Relaxed structures: TaNbSi2

Hydrostatic pressure was applied to TaNbSi2. The atoms and the lattice relaxed at each pressure.

TaNbSi2 (R-3m), at 5 GPa, relaxed in PBEsol (VASP):
{"group": "R-3m", "cell": {"a": 3.574, "c": 17.486}, "sites": [["Nb", "3b", 0, 0, 0.5], ["Si", "6c", 0, 0, 0.25], ["Ta", "3a", 0, 0, 0]]}

TaNbSi2 (R-3m), at 10 GPa, relaxed in PBEsol (VASP):
{"group": "R-3m", "cell": {"a": 3.544, "c": 17.34}, "sites": [["Nb", "3b", 0, 0, 0.5], ["Si", "6c", 0, 0, 0.2499], ["Ta", "3a", 0, 0, 0]]}

TaNbSi2 (R-3m), at 20 GPa, relaxed in PBEsol (VASP):
{"group": "R-3m", "cell": {"a": 3.49, "c": 17.088}, "sites": [["Nb", "3b", 0, 0, 0.5], ["Si", "6c", 0, 0, 0.2497], ["Ta", "3a", 0, 0, 0]]}
